MgCuGa (P-62m)

This crystal was built from MgCuAl (P-62m) by replacing Al by Ga.

We optimised the atoms and lattice with plane-wave r2SCAN in our DFT code, keeping the symmetry. For comparison we relaxed it with the hybrid HSE06 (our DFT code) and PBEsol (our DFT code).

Computing times, on virtual CPUs of a shared Intel Xeon server
Method | k-points | One run
r2SCAN (our DFT code) | 6×6×8 | 86 s on 1 CPU
PBEsol (our DFT code) | 6×6×8 | 82 s on 1 CPU
MS1 (VASP) | 6×6×8 | not given
r2SCAN+SOC (our DFT code) | 6×6×8 | 2.6 min on 2 CPUs
HSEsol+SOC (our DFT code) | 6×6×8 | 10 min on 16 CPUs
HSE06 (our DFT code) | 6×6×8 | 1.9 min on 8 CPUs
One run is the wall time to compute the 9-atom cell from scratch, at fixed geometry with those k-points, plus any analysis of its bands, orbitals and charges, which differs between methods.

The resistivity is only the part that phonons cause in a perfect, ordered crystal, by the Boltzmann equation with harmonic phonons and no thermal expansion. In tests, half of 74 compounds measured 1.1 to 2 times r2SCAN's value, or 1.2 to 2.1 times PBEsol's, in part from their defects. A quarter measured more, carbides often several times as much, and a few about a third less than was computed. The mean over directions is the inverse of the mean conductivity, and is near a polycrystal's value. HSE06 tends to make a metal's bands too wide and its moments too large, so a GGA is often nearer to measurement. The density of states is a broadened average over interpolated bands, and can be 20% or more from the value at the Fermi level itself.

{"space_group": "P-62m (No. 189)", "abc_angstrom": [6.473, 6.473, 3.952], "angles": [90, 90, 120], "sites": [["Mg", "3f", 0, 0.5807, 0], ["Ga", "3g", 0, 0.2452, 0.5], ["Cu", "1a", 0, 0, 0], ["Cu", "2d", 0.3333, 0.6667, 0.5]]}

Formation energy (eV/atom): r2SCAN gives −0.147, HSE06 gives −0.159, PBEsol gives −0.161
Volume per atom (Å³): r2SCAN gives 15.93, HSE06 gives 16.43, PBEsol gives 15.83
Resistivity from phonons at 300 K (mean over directions), in μΩ cm: r2SCAN gives 11.9, PBEsol gives 10.9
Bulk modulus (GPa): HSE06 gives 73, PBEsol gives 81
Density of states at E_F (states/eV per atom): r2SCAN gives 0.30, HSE06 gives 0.26, PBEsol gives 0.33
Highest phonon at Γ (cm⁻¹): HSE06 gives 227, PBEsol gives 236

It has no band gap in r2SCAN. It has none in HSEsol+SOC or HSE06 either.

At 0 K, r2SCAN finds no imaginary vibration in a supercell of 108 atoms.